Relaxed structures: TiSi2

Hydrostatic pressure was applied to TiSi2. The atoms and the lattice relaxed at each pressure.

TiSi2 (Fddd), at 1.5 GPa, relaxed in r2SCAN (VASP):
{"group": "Fddd", "origin": 2, "cell": {"a": 4.767, "b": 8.205, "c": 8.497}, "sites": [["Si", "16f", 0.125, 0.2876, 0.125], ["Ti", "8b", 0.125, 0.125, 0.625]]}

TiSi2 (Fddd), at 1.5 GPa, relaxed in PBE (CP2K):
{"group": "Fddd", "origin": 2, "cell": {"a": 4.784, "b": 8.223, "c": 8.531}, "sites": [["Si", "16f", 0.125, 0.2885, 0.125], ["Ti", "8b", 0.125, 0.125, 0.625]]}

TiSi2 (Fddd), at 3 GPa, relaxed in PBE (CP2K):
{"group": "Fddd", "origin": 2, "cell": {"a": 4.768, "b": 8.191, "c": 8.51}, "sites": [["Si", "16f", 0.125, 0.2885, 0.125], ["Ti", "8b", 0.125, 0.125, 0.625]]}

TiSi2 (Fddd), at 4.5 GPa, relaxed in r2SCAN (VASP):
{"group": "Fddd", "origin": 2, "cell": {"a": 4.737, "b": 8.143, "c": 8.456}, "sites": [["Si", "16f", 0.125, 0.2878, 0.125], ["Ti", "8b", 0.125, 0.125, 0.625]]}

TiSi2 (Fddd), at 4.5 GPa, relaxed in PW91 (GPAW):
{"group": "Fddd", "origin": 2, "cell": {"a": 4.767, "b": 8.195, "c": 8.502}, "sites": [["Si", "16f", 0.125, 0.2882, 0.125], ["Ti", "8b", 0.125, 0.125, 0.625]]}

TiSi2 (Fddd), at 4.5 GPa, relaxed in LAK (VASP):
{"group": "Fddd", "origin": 2, "cell": {"a": 4.753, "b": 8.169, "c": 8.486}, "sites": [["Si", "16f", 0.125, 0.2867, 0.125], ["Ti", "8b", 0.125, 0.125, 0.625]]}

TiSi2 (Fddd), at 4.5 GPa, relaxed in PBE (CP2K):
{"group": "Fddd", "origin": 2, "cell": {"a": 4.753, "b": 8.16, "c": 8.49}, "sites": [["Si", "16f", 0.125, 0.2886, 0.125], ["Ti", "8b", 0.125, 0.125, 0.625]]}
